Relaxed structures: Pd2SnSe3

One point defect at a time was put into Pd2SnSe3: Se vacancy; Pd interstitial; Ne interstitial. The perfect cell has 36 atoms. Its lattice was held, and the atoms relaxed.

Pd2SnSe3 (P-3), relaxed in r2SCAN (our DFT code):
{"group": "P-3", "cell": {"a": 7.587, "c": 5.112}, "sites": [["Pd", "1a", 0, 0, 0], ["Pd", "3e", 0, 0.5, 0], ["Se", "6g", 0.1738, 0.8259, 0.7487], ["Sn", "2d", "1/3", "2/3", 0.3577]]}

Pd2SnSe3 (P-3), relaxed in PBEsol (our DFT code):
{"group": "P-3", "cell": {"a": 7.502, "c": 5.01}, "sites": [["Pd", "1a", 0, 0, 0], ["Pd", "3e", 0, 0.5, 0], ["Se", "6g", 0.1713, 0.8282, 0.7438], ["Sn", "2d", "1/3", "2/3", 0.3464]]}

Pd2SnSe3 (P-3), relaxed in rev-vdW-DF2 (CP2K):
{"group": "P-3", "cell": {"a": 7.617, "c": 5.206}, "sites": [["Pd", "1a", 0, 0, 0], ["Pd", "3e", 0, 0.5, 0], ["Se", "6g", 0.1713, 0.3429, 0.2528], ["Sn", "2d", "1/3", "2/3", 0.6534]]}

A neutral Se vacancy in Pd2SnSe3 (P-3), 36-atom cell, relaxed in r2SCAN (our DFT code):
35
Lattice="-3.7937 -6.571 5.1116 7.5875 0 5.1116 -3.7937 6.571 5.1116" pbc="T T T"
Se -0.058 -2.252 3.876
Se -1.993 1.072 3.933
Pd 0.057 0.035 4.999
Pd 2.056 3.091 5.045
Pd -1.962 -3.316 5.145
Pd 1.893 -3.228 5.102
Pd 3.805 0.299 5.09
Pd -3.792 6.556 5.123
Pd -1.85 3.236 5.157
Se 1.984 -0.959 6.187
Se 0.132 2.14 6.249
Se -3.873 -4.321 6.392
Se 5.636 -1.105 6.383
Se -1.784 5.393 6.432
Se -2.099 -1.221 6.492
Sn 0.077 -4.36 6.919
Sn -3.792 2.206 6.888
Sn 3.723 2.19 7.042
Sn 3.776 -2.228 8.426
Sn -3.643 -2.325 8.474
Sn 0.054 4.74 8.524
Se 1.857 -5.41 8.802
Se 0.002 -2.33 8.814
Se -5.637 1.115 8.97
Se -1.979 1.152 9
Se 1.949 1.151 9.012
Se 3.83 4.249 8.989
Pd 1.824 -3.328 10.19
Pd -3.807 -0.03 10.227
Pd -0.042 -0.015 10.241
Pd 1.888 3.323 10.243
Pd 3.731 -0.058 10.285
Se -1.982 -1.213 11.449
Se 1.867 -1.182 11.501
Se -0.004 2.379 11.511

A neutral Se vacancy in Pd2SnSe3 (P-3), 36-atom cell, relaxed in PBEsol (our DFT code):
35
Lattice="-3.7511 -6.4972 5.0098 7.5023 0 5.0098 -3.7511 6.4972 5.0098" pbc="T T T"
Se -0.038 -2.179 3.771
Se -1.925 1.076 3.834
Pd 2.047 3.029 4.937
Pd -1.919 -3.261 5.027
Pd 1.877 -3.207 4.994
Pd 0.062 0.049 4.972
Pd 7.484 -0.005 5.011
Pd 3.736 0.284 4.982
Pd -1.83 3.238 5.05
Pd -3.785 -0.053 5.056
Se 1.967 -0.972 6.132
Se 0.129 2.166 6.199
Se -3.814 -4.284 6.27
Se 5.543 -1.086 6.263
Se -1.819 5.376 6.309
Se -1.996 -1.169 6.352
Sn -3.747 2.19 6.724
Sn 0.011 -4.341 6.751
Sn 3.726 2.176 6.876
Sn -3.598 -2.274 8.342
Sn 3.707 -2.194 8.289
Sn 0.036 4.599 8.376
Se 1.848 -5.39 8.614
Se 0 -2.256 8.639
Se -5.592 1.107 8.749
Se -1.95 1.123 8.783
Se 1.915 1.107 8.804
Se 3.766 4.243 8.796
Pd 1.793 -3.304 9.995
Pd -3.778 -0.026 10.014
Pd -0.031 -0.029 10.03
Pd 1.848 3.265 10.034
Se -1.951 -1.21 11.219
Se 1.871 -1.166 11.305
Se -0.019 2.265 11.286

A neutral Pd interstitial in Pd2SnSe3 (P-3), 36-atom cell, relaxed in r2SCAN (our DFT code):
{"group": "R-3", "cell": {"a": 13.142, "c": 15.335}, "sites": [["Pd", "6c", 0, 0, 0.1565], ["Pd", "6c", 0, 0, 0.344], ["Pd", "9d", 0, 0.5, 0.5], ["Pd", "18f", 0.0022, 0.5056, 0.1665], ["Se", "18f", 0.001, 0.8237, 0.9199], ["Se", "18f", 0.0019, 0.8276, 0.2496], ["Se", "18f", 0.0027, 0.1801, 0.4111], ["Sn", "18f", 0.0002, 0.3337, 0.6193]]}

A neutral Pd interstitial in Pd2SnSe3 (P-3), 36-atom cell, relaxed in PBEsol (our DFT code):
{"group": "R-3", "cell": {"a": 12.994, "c": 15.029}, "sites": [["Pd", "6c", 0, 0, 0.1566], ["Pd", "6c", 0, 0, 0.3453], ["Pd", "9d", 0, 0.5, 0.5], ["Pd", "18f", 0.0023, 0.5053, 0.1674], ["Se", "18f", 0.0013, 0.8264, 0.9218], ["Se", "18f", 0.0021, 0.8287, 0.2501], ["Se", "18f", 0.0033, 0.1802, 0.41], ["Sn", "18f", 0.0003, 0.6661, 0.7177]]}

A neutral Pd interstitial in Pd2SnSe3 (P-3), 36-atom cell, relaxed in rev-vdW-DF2 (CP2K):
{"group": "R-3", "cell": {"a": 13.192, "c": 15.619}, "sites": [["Pd", "6c", 0, 0, 0.1582], ["Pd", "6c", 0, 0, 0.345], ["Pd", "9d", 0, 0.5, 0.5], ["Pd", "18f", 0.0012, 0.5051, 0.1669], ["Se", "18f", 0.0016, 0.8293, 0.2497], ["Se", "18f", 0.0016, 0.8274, 0.9204], ["Se", "18f", 0.003, 0.1796, 0.4118], ["Sn", "18f", 0.0005, 0.666, 0.3831]]}

A neutral Ne interstitial in Pd2SnSe3 (P-3), 36-atom cell, relaxed in r2SCAN (our DFT code):
{"group": "R-3", "cell": {"a": 13.142, "c": 15.335}, "sites": [["Ne", "3b", 0, 0, 0.5], ["Pd", "3a", 0, 0, 0], ["Pd", "6c", 0, 0, 0.3239], ["Pd", "9e", 0, 0.5, 0], ["Pd", "18f", 0.0051, 0.5006, 0.6641], ["Se", "18f", 0.0008, 0.8243, 0.7519], ["Se", "18f", 0.0034, 0.8305, 0.0856], ["Se", "18f", 0.0043, 0.1821, 0.5892], ["Sn", "18f", 0.0004, 0.6685, 0.5468]]}

A neutral Ne interstitial in Pd2SnSe3 (P-3), 36-atom cell, relaxed in PBEsol (our DFT code):
{"group": "R-3", "cell": {"a": 12.994, "c": 15.029}, "sites": [["Ne", "3b", 0, 0, 0.5], ["Pd", "3a", 0, 0, 0], ["Pd", "6c", 0, 0, 0.3232], ["Pd", "9e", 0, 0.5, 0], ["Pd", "18f", 0.0064, 0.5007, 0.6628], ["Se", "18f", 0.0008, 0.8262, 0.7541], ["Se", "18f", 0.0045, 0.8339, 0.088], ["Se", "18f", 0.0056, 0.1811, 0.5897], ["Sn", "18f", 0.0005, 0.6694, 0.5507]]}
